Cu2GaScS4 (I-42m)

This crystal was built from Cu2GaAlS4 (I-42m) by replacing Al by Sc.

Our DFT code relaxed the cell in r2SCAN, with our DFT code's soft PAW datasets, plane waves to 500 eV, Gaussian smearing of 0.02 eV. That geometry also served for the hybrid HSE06 (VASP). A copy was also relaxed with PBEsol (our DFT code) and the machine-learned potential MACE-MPA-0.

Computing times, on virtual CPUs of a shared AMD EPYC server
Method | k-points | One run
r2SCAN (our DFT code) | 7×7×7 | 67 s on 1 CPU
PBEsol (our DFT code) | 7×7×7 | 61 s on 1 CPU
MVS (VASP) | 7×7×7 | not given
N12-SX (VASP) | 4×4×4 | not given
HSE06 (VASP) | 4×4×4 | not given
MACE-MPA-0 | n/a | under 1 s on 1 CPU
One run is the wall time to compute the 8-atom cell from scratch, at fixed geometry with those k-points, plus any analysis of its bands, orbitals and charges, which differs between methods.

The formation energy's elemental references include the S8 molecule.

The crystal is tetragonal (I-42m). Its primitive cell in JSON:
{"lattice_angstrom": [[-2.7463, 2.7463, 5.2165], [2.7463, -2.7463, 5.2165], [2.7463, 2.7463, -5.2165]], "species": ["Sc", "S", "S", "S", "S", "Cu", "Cu", "Ga"], "fractional": [[0.5, 0.5, 0.0], [0.1049, 0.633, 0.0], [0.367, 0.367, 0.4719], [0.633, 0.1049, 0.0], [0.8951, 0.8951, 0.5281], [0.25, 0.75, 0.5], [0.75, 0.25, 0.5], [0.0, 0.0, 0.0]]}

Sc has 4 S at 2.47 Å; Ga has 4 S at 2.29 Å; Cu has 4 S at 2.31 Å.

At 0 K, r2SCAN finds no imaginary vibration at the zone centre.

Property | r2SCAN | HSE06 | PBEsol | MACE-MPA-0
Band gap (eV) | 1.26 | 2.26 | 1.05 | n/a
Formation energy (eV/atom) | −1.045 | n/a | −0.897 | −0.861
Volume per atom (Å³) | 19.67 | n/a | 19.22 | 20.31
Mean static permittivity | 10.3 | n/a | n/a | n/a
Bulk modulus (GPa) | n/a | n/a | 84 | 70
Harmonic-mean electron mass (m_e) | 0.874 | n/a | 0.840 | n/a

In r2SCAN the gap is indirect; the valence edge is mainly Cu d and S p; the conduction edge is mainly Sc d.